Relaxed structures from a DFT study of Br on O's site in SnO (P4/nmm)

They can include metastable forms and reference structures, such as a clean host or a free molecule. Learned potentials proposed many of the starting structures, and made any amorphous part.

A periodic cell (1 Br, 23 O and 24 Sn atoms, charge -2, net moment 1 μB), relaxed in HSE06:
48
Lattice="7.5891 -3.7946 4.7668 3.7946 7.5891 -4.7668 -3.7946 7.5891 4.7668" pbc="T T T"
Sn 2.995 3.446 -1.589
Sn 6.719 6.676 -1.304
Sn 2.663 6.785 -1.088
Sn 2.848 10.377 -1.13
O 4.762 3.448 -0.453
O 4.634 6.665 -0.087
O 0.906 10.477 -0.086
O 0.989 14.052 -0.105
O 8.418 2.849 0.019
O 10.409 4.514 0.012
O 2.576 4.833 -0.018
O 6.779 4.968 -0.012
O 6.718 8.433 0.019
O 4.819 10.335 -0.001
O 2.91 12.21 0.037
Br 3.016 1.244 0.051
O 0.847 6.878 0.055
O 2.803 8.607 0.122
O 0.555 2.75 0.583
Sn 4.776 4.856 1.039
Sn 4.78 8.493 1.144
Sn 1.004 12.329 1.121
Sn 0.874 4.722 1.239
Sn 8.521 4.779 1.153
Sn 0.85 8.656 1.191
Sn 0.587 0.835 1.438
Sn 5.195 0.543 1.691
Sn 6.655 2.921 3.546
Sn -0.911 6.349 3.526
Sn 2.833 10.513 3.513
Sn 2.903 2.772 3.592
Sn 2.768 6.721 3.602
Sn 6.609 10.325 3.619
Sn 6.873 -1.024 3.683
Sn 6.519 6.718 3.656
O 6.791 1.053 4.65
O 4.992 -0.928 4.706
O 4.795 2.77 4.713
O 2.915 4.634 4.71
O 2.673 8.635 4.651
O 6.509 4.888 4.781
O 1.012 6.479 4.801
O 4.569 6.718 4.838
O 6.535 8.545 4.838
Sn 4.873 0.889 5.82
Sn 1.074 4.646 5.936
Sn 4.694 4.727 5.916
Sn 4.559 8.615 5.951

A periodic cell (1 Br, 23 O and 24 Sn atoms, charge +1), relaxed in DD-RSH-CAM:
48
Lattice="7.5891 -3.7946 4.7668 3.7946 7.5891 -4.7668 -3.7946 7.5891 4.7668" pbc="T T T"
Sn 2.867 3.16 -1.38
Sn 6.615 6.734 -1.2
Sn 2.919 6.671 -1.054
Sn 2.78 10.397 -1.106
O 1.029 3.16 -0.374
O 6.678 4.797 -0.184
O 1.018 6.529 -0.07
O 2.688 12.336 -0.094
O 3.041 4.789 -0.029
O 4.819 6.708 0.043
O 0.912 10.35 0.017
O 4.995 2.84 0.063
O 2.857 8.521 0.054
O 0.478 14.235 0.31
Sn 1.011 4.666 0.993
Sn 8.444 4.829 1.033
Sn 4.89 4.762 1.098
Sn 0.952 8.501 1.117
Sn 4.794 8.6 1.132
Sn 0.905 12.339 1.079
Sn 5.223 1.16 1.289
Sn 0.428 0.76 1.445
Sn -0.58 6.175 3.238
Sn 2.908 10.45 3.548
Sn 6.666 -0.887 3.58
Sn 6.682 2.773 3.646
Sn 2.885 2.873 3.613
Sn 3.011 6.511 3.59
Sn 6.687 6.544 3.562
Sn 6.626 10.416 3.595
O 1.084 6.292 4.454
O 6.632 8.436 4.568
O 4.622 -0.862 4.706
O 2.817 1.062 4.725
O 4.815 2.805 4.722
O 0.905 2.918 4.701
O 6.725 4.611 4.695
O 3.009 8.426 4.705
O 4.779 10.443 4.715
O 6.554 -2.625 4.776
O 6.61 0.915 4.797
O 2.988 4.639 4.837
O 4.861 6.52 4.763
Br -1.033 8.375 4.78
Sn 4.882 8.495 5.768
Sn 4.711 0.946 5.864
Sn 1.036 4.732 5.853
Sn 4.859 4.661 5.896

A periodic cell (1 Br, 23 O and 24 Sn atoms, net moment 1 μB), relaxed in DD-RSH-CAM:
48
Lattice="7.5891 -3.7946 4.7668 3.7946 7.5891 -4.7668 -3.7946 7.5891 4.7668" pbc="T T T"
Sn 2.823 2.731 -1.205
Sn 2.845 6.528 -1.112
Sn 2.844 10.54 -1.117
Sn 6.574 6.592 -1.027
O 10.13 4.772 -0.313
O 4.943 2.723 -0.168
O 2.876 8.524 -0.147
O 0.727 14.367 -0.074
O 0.731 2.729 -0.029
O 8.573 2.812 0.039
O 2.825 4.497 0
O 6.517 8.616 0.031
O 1.025 10.486 0.024
O 6.692 4.708 0.062
O 4.659 6.508 0.085
O 1.062 6.574 0.068
O 4.595 10.558 0.122
Sn 5.478 0.998 1.089
Sn 0.907 4.644 1.125
Sn 4.712 4.567 1.114
Sn 8.471 4.711 1.134
Sn 1.085 8.522 1.111
Sn 4.67 8.554 1.12
Sn 0.926 12.428 1.089
Sn 0.226 0.947 1.163
Br 2.848 0.997 1.286
Sn 2.922 6.509 3.529
Sn 6.543 10.41 3.491
Sn 2.976 10.488 3.496
Sn 6.533 -0.88 3.554
Sn 6.739 2.881 3.637
Sn 6.722 6.554 3.622
Sn -0.971 6.792 3.604
Sn 2.724 2.973 3.739
O 3.171 8.466 4.396
O 6.65 8.488 4.647
O 6.64 1.011 4.704
O 4.762 2.901 4.669
O -0.99 4.992 4.74
O 4.838 6.483 4.692
O 1.126 6.8 4.716
O 4.697 -0.813 4.796
O 6.799 4.717 4.832
O 2.819 4.774 4.911
Sn 4.887 8.467 5.801
Sn 4.738 1.04 5.866
Sn 4.774 4.719 5.894
Sn 0.889 4.931 5.932

A periodic cell (1 Br, 23 O and 24 Sn atoms, charge -1), relaxed in DD-RSH-CAM:
48
Lattice="7.5891 -3.7946 4.7668 3.7946 7.5891 -4.7668 -3.7946 7.5891 4.7668" pbc="T T T"
Sn 3.06 3.412 -1.507
Sn 6.631 6.727 -1.293
Sn 2.645 6.809 -1.09
Sn 2.834 10.397 -1.099
O 4.775 3.393 -0.341
O 0.903 13.866 -0.302
O 2.613 4.877 -0.054
O 4.64 6.719 -0.141
O 0.893 10.539 -0.055
Br 3.043 1.059 0.011
O 8.372 2.909 0.049
O 10.42 4.515 0.004
O 6.73 5.039 -0.021
O 4.795 10.29 -0.026
O 0.834 6.865 0.067
O 6.738 8.449 0.052
O 2.75 8.63 0.128
O 0.633 2.738 0.442
Sn 4.805 4.913 1.036
Sn 8.485 4.793 1.139
Sn 4.732 8.5 1.138
Sn 0.997 12.355 1.119
Sn 0.904 4.705 1.177
Sn 0.839 8.659 1.186
Sn 0.523 0.931 1.479
Sn 5.222 0.531 1.584
Sn -1.135 6.236 3.37
Sn 2.891 2.734 3.615
Sn 6.677 2.921 3.583
Sn 2.794 6.693 3.631
Sn 6.539 10.322 3.609
Sn 2.821 10.506 3.555
Sn 6.796 -1.037 3.737
Sn 6.52 6.729 3.669
O 2.738 8.644 4.646
O 6.794 1.031 4.651
O 4.829 2.756 4.684
O 2.92 4.526 4.696
O 5.01 -0.93 4.803
O -0.832 4.676 4.815
O 6.524 4.881 4.751
O 4.565 6.652 4.81
O 6.427 8.55 4.852
O 1.314 6.493 5.069
Sn 4.871 0.905 5.794
Sn 4.694 4.704 5.85
Sn 1.082 4.597 5.936
Sn 4.6 8.618 5.928

A periodic cell (1 Br, 23 O and 24 Sn atoms, charge -3), relaxed in DD-RSH-CAM:
48
Lattice="7.5891 -3.7946 4.7668 3.7946 7.5891 -4.7668 -3.7946 7.5891 4.7668" pbc="T T T"
Sn 4.225 8.299 -2.995
Sn 2.619 3.467 -1.55
Sn 2.989 10.379 -1.363
Sn 2.722 6.494 -1.305
Sn 6.463 6.757 -1.218
O 0.846 13.707 -0.441
O 0.957 3.231 -0.349
O 4.552 6.925 -0.217
O 6.515 5.021 0.011
O 8.313 3.034 0.1
O 10.487 4.638 0.099
O 1.066 6.504 0.058
O 2.634 8.896 0.094
O 3.072 4.644 0.221
O 0.584 10.672 0.317
O 2.957 12.445 0.31
O 5.171 2.825 0.374
Sn 4.543 8.619 1.034
Sn 1.067 4.672 1.134
Sn 8.421 4.839 1.216
Sn 0.884 8.757 1.216
Sn 1.07 12.488 1.227
Sn 5.145 0.865 1.253
Sn 4.84 4.653 1.292
Sn -1.165 6.012 3.328
Sn 2.892 2.795 3.559
Sn 2.88 6.515 3.604
Sn 6.559 10.458 3.595
Sn 6.638 -0.984 3.681
Sn 6.77 2.814 3.683
Sn 6.609 6.792 3.707
Sn 2.792 10.564 3.671
O 2.973 8.502 4.498
O 0.973 2.811 4.6
O 4.833 2.865 4.649
Br -0.986 8.526 4.634
O 2.921 0.961 4.741
O 2.913 4.566 4.749
O 6.752 4.681 4.737
O 4.731 6.468 4.722
O 6.218 8.675 4.673
O 6.581 0.979 4.772
O 4.886 -0.958 4.913
O 1.344 6.577 4.982
Sn 4.742 0.955 5.832
Sn 4.807 4.656 5.835
Sn 4.59 8.609 5.855
Sn 1.067 4.75 5.968

A periodic cell (1 Br, 23 O and 24 Sn atoms, charge -2, net moment 1 μB), relaxed in DD-RSH-CAM:
48
Lattice="7.5891 -3.7946 4.7668 3.7946 7.5891 -4.7668 -3.7946 7.5891 4.7668" pbc="T T T"
Sn 3.054 3.467 -1.637
Sn 6.588 6.771 -1.489
Sn 2.569 6.793 -1.087
Sn 2.775 10.427 -1.074
O 4.835 3.426 -0.472
O 0.92 13.859 -0.239
O 2.591 4.819 -0.086
O 4.485 6.753 -0.143
O 4.731 10.246 -0.069
O 10.401 4.463 0.038
O 6.692 5.314 -0.018
O 0.895 10.669 0.025
O 8.14 3.064 0.081
O 6.751 8.489 0.097
O 2.645 8.658 0.089
Br 3.09 1.07 0.16
O 0.852 6.802 0.213
O 0.642 2.686 0.507
Sn 4.82 4.924 0.944
Sn 4.729 8.481 1.099
Sn 0.93 4.689 1.2
Sn 8.367 4.865 1.161
Sn 0.831 8.69 1.201
Sn 1.201 12.456 1.304
Sn 0.475 0.904 1.542
Sn 5.15 0.383 1.82
Sn -1.125 6.303 3.405
Sn 2.844 10.47 3.409
Sn 2.882 2.684 3.623
Sn 6.753 2.88 3.61
Sn 2.827 6.645 3.591
Sn 6.62 10.327 3.594
Sn 6.544 6.78 3.713
Sn 6.831 -1.1 3.805
O 2.988 8.596 4.268
O 6.84 0.999 4.655
O 4.907 2.77 4.663
O 6.198 8.634 4.723
O 2.901 4.383 4.8
O -0.753 4.722 4.779
O 6.636 4.895 4.771
O 4.584 6.49 4.75
O 5.141 -0.916 4.971
O 1.453 6.501 5.13
Sn 4.882 0.935 5.823
Sn 4.743 4.68 5.844
Sn 4.432 8.709 5.818
Sn 1.116 4.583 5.946

A periodic cell (24 O and 24 Sn atoms), relaxed in HSE06:
48
Lattice="7.5891 -3.7946 4.7668 3.7946 7.5891 -4.7668 -3.7946 7.5891 4.7668" pbc="T T T"
Sn 2.83 2.85 -1.131
Sn 2.826 6.661 -1.122
Sn 6.63 6.661 -1.133
Sn 2.833 10.454 -1.13
O 2.838 0.958 0.011
O 0.936 2.854 0.001
O 4.728 2.861 0.016
O 8.511 2.873 0.008
O 2.84 4.752 0.006
O 6.62 4.772 0.001
O 10.422 4.755 0.017
O 0.93 6.643 0.018
O 4.724 6.67 0.009
O 8.522 6.655 0.007
O 2.823 8.562 0.003
O 6.626 8.554 0.017
O 4.731 10.444 0.006
O 0.926 10.468 0.007
Sn 0.943 0.968 1.148
Sn 4.731 0.962 1.144
Sn 0.937 4.75 1.144
Sn 4.733 4.769 1.147
Sn 8.522 4.763 1.145
Sn 0.943 8.553 1.139
Sn 0.93 12.358 1.146
Sn 4.731 8.558 1.154
Sn 6.622 -0.945 3.636
Sn 2.833 2.853 3.636
Sn 6.628 2.859 3.635
Sn 2.83 6.648 3.643
Sn -0.969 6.657 3.633
Sn 6.619 6.657 3.636
Sn 2.822 10.449 3.639
Sn 6.618 10.453 3.638
O 6.63 0.953 4.772
O 4.738 2.854 4.773
O 2.836 4.745 4.774
O -0.958 4.763 4.777
O 6.635 4.76 4.769
O 0.934 6.648 4.774
O -2.861 6.662 4.773
O 4.73 6.652 4.784
O 2.835 8.546 4.775
O 6.619 8.564 4.776
Sn 4.73 0.964 5.913
Sn 0.94 4.753 5.915
Sn 4.734 4.753 5.909
Sn 4.733 8.555 5.916

A periodic cell (1 Br, 23 O and 24 Sn atoms, charge +1), relaxed in r2SCAN+rVV10:
48
Lattice="7.5891 -3.7946 4.7668 3.7946 7.5891 -4.7668 -3.7946 7.5891 4.7668" pbc="T T T"
Sn 2.906 3.124 -1.392
Sn 6.597 6.732 -1.224
Sn 2.924 6.665 -1.077
Sn 2.776 10.413 -1.128
O 1.043 3.091 -0.352
O 6.668 4.778 -0.19
O 1.023 6.528 -0.059
O 2.706 12.366 -0.077
O 4.934 2.806 0.016
O 3.045 4.766 -0.022
O 0.915 10.358 0.027
O 4.817 6.698 0.074
O 2.858 8.53 0.054
O 0.487 14.246 0.347
Sn 1.033 4.643 1.016
Sn 8.453 4.828 1.046
Sn 4.893 4.734 1.129
Sn 0.953 8.492 1.145
Sn 0.913 12.342 1.123
Sn 4.783 8.61 1.171
Sn 5.181 1.088 1.261
Sn 0.447 0.817 1.468
Sn -0.589 6.195 3.207
Sn 6.693 6.553 3.536
Sn 2.9 10.433 3.514
Sn 6.67 -0.89 3.552
Sn 6.69 2.763 3.609
Sn 2.864 2.879 3.581
Sn 3.026 6.516 3.568
Sn 6.658 10.444 3.581
O 1.086 6.37 4.471
O 6.648 8.449 4.568
O 4.623 -0.856 4.684
O 2.799 1.064 4.722
O 4.806 2.8 4.699
O 0.896 2.936 4.71
O 6.728 4.615 4.688
O 3.012 8.437 4.688
O 4.786 10.46 4.704
O 6.568 -2.631 4.759
O 6.623 0.903 4.809
O 2.972 4.65 4.839
O 4.868 6.527 4.778
Br -1.06 8.337 4.778
Sn 4.89 8.516 5.798
Sn 4.702 0.946 5.886
Sn 4.857 4.653 5.918
Sn 1.014 4.762 5.882

A periodic cell (1 Br, 23 O and 24 Sn atoms, charge +1), relaxed in r2SCAN+rVV10:
48
Lattice="7.5891 -3.7946 4.7668 3.7946 7.5891 -4.7668 -3.7946 7.5891 4.7668" pbc="T T T"
Sn 2.872 3.12 -1.381
Sn 6.589 6.728 -1.235
Sn 2.925 6.673 -1.091
Sn 2.77 10.404 -1.125
O 1.023 3.085 -0.329
O 6.66 4.784 -0.198
O 1.019 6.527 -0.076
O 2.701 12.359 -0.077
O 4.968 2.826 0.044
O 3.031 4.771 -0.025
O 0.915 10.362 0.045
O 4.811 6.704 0.062
O 2.855 8.528 0.058
O 0.505 14.255 0.315
Sn 1.017 4.656 1.029
Sn 4.883 4.747 1.132
Sn 8.433 4.814 1.053
Sn 0.952 8.488 1.149
Sn 0.909 12.355 1.122
Sn 4.788 8.607 1.17
Sn 5.209 1.127 1.301
Sn 0.463 0.82 1.441
Sn -0.59 6.186 3.201
Sn 6.651 -0.893 3.545
Sn 6.704 6.554 3.536
Sn 2.9 10.434 3.509
Sn 6.687 2.767 3.605
Sn 2.879 2.884 3.587
Sn 3.017 6.516 3.558
Sn 6.645 10.442 3.572
O 1.085 6.331 4.454
O 6.654 8.458 4.571
O 4.621 -0.867 4.68
O 2.81 1.061 4.72
O 4.813 2.809 4.717
O 0.9 2.93 4.7
O 6.734 4.613 4.68
O 3.008 8.42 4.699
O 4.772 10.44 4.715
O 6.548 -2.643 4.757
O 6.615 0.905 4.797
O 4.88 6.531 4.763
Br -1.017 8.347 4.785
O 2.986 4.658 4.85
Sn 4.895 8.501 5.801
Sn 4.702 0.941 5.887
Sn 4.871 4.669 5.926
Sn 1.012 4.754 5.88
